Crystal record: IrPb2 (Fm-3m)

This crystal was modelled from IrSn2 (Fm-3m) by replacing Sn by Pb.

We optimised the atoms and lattice with plane-wave r2SCAN in VASP, keeping the symmetry. We then ran RPA@r2SCAN (VASP) on the result. For comparison we relaxed it with PBEsol (VASP) and the machine-learned potential PET-OMAD-S.

Computing times, on virtual CPUs of a shared AMD EPYC server
Method | k-points | One run
r2SCAN (VASP) | 10×10×10 | 51 s on 1 CPU
PBEsol (VASP) | 10×10×10 | 18 s on 1 CPU
rSCAN (VASP) | 10×10×10 | 47 s on 1 CPU
mBEEF (VASP) | 10×10×10 | 66 s on 1 CPU
RPA@r2SCAN (VASP) | n/a | 36 min on 8 CPUs
PET-OMAD-S | n/a | under 1 s on 1 CPU
One run is the wall time to compute the 3-atom cell from scratch, at fixed geometry with those k-points, plus any analysis of its bands, orbitals and charges, which differs between methods. The RPA's time for a cell covers about twenty starts of its program, on the primitive cell and several k-meshes, which count as one run.

The RPA's numerical error is about 5 meV per atom in a crystal with a clear gap and 15 in one without, or at times three times that, so it doesn't resolve smaller differences. Optical values are for the mean permittivity over polarisations, from direct transitions, broadened by 0.1 eV or more, and lack excitons, local fields and phonons. They have a k-mesh of their own (24×24×24), which can leave them a few per cent off. Free electrons have Gaussian fillings of 0.2 eV here, and an assumed damping of 0.1 eV. In tests on known metals, the reflectance of orange or red light was typically 5 points off, but up to 30 in coloured ones such as copper and gold. In tests on known crystals, the index and extinction at 193 nm were typically 0.1 off, and at times 0.6. The k-mesh alone can make changes of about 3% in the density of states, so its trend here is hardly resolved.

data_IrPb2
_symmetry_space_group_name_H-M 'Fm-3m'
_symmetry_Int_Tables_number 225
_cell_length_a 6.64
_cell_length_b 6.64
_cell_length_c 6.64
_cell_angle_alpha 90
_cell_angle_beta 90
_cell_angle_gamma 90
loop_
_atom_site_label
_atom_site_fract_x
_atom_site_fract_y
_atom_site_fract_z
Pb1 0.25 0.25 0.25
Ir1 0 0 0

Property | r2SCAN | PBEsol | RPA@r2SCAN | PET-OMAD-S
Formation energy (eV/atom) | 0.071 | 0.157 | 0.137 | 0.187
Volume per atom (Å³) | 24.39 | 23.88 | n/a | 23.91
Reflectance at 589 nm (%) | 69.1 | 70.8 | n/a | n/a
Refractive index at 589 nm | 2.82 | 2.43 | n/a | n/a
Extinction coefficient at 193 nm | 2.17 | 2.15 | n/a | n/a
Bulk modulus (GPa) | n/a | n/a | n/a | 94

It has no band gap in r2SCAN, and the states at the Fermi level are mainly Ir d and Pb p.

At 0 K, PET-OMAD-S finds no imaginary vibration in a supercell of 24 atoms. In r2SCAN it is unstable against its elements.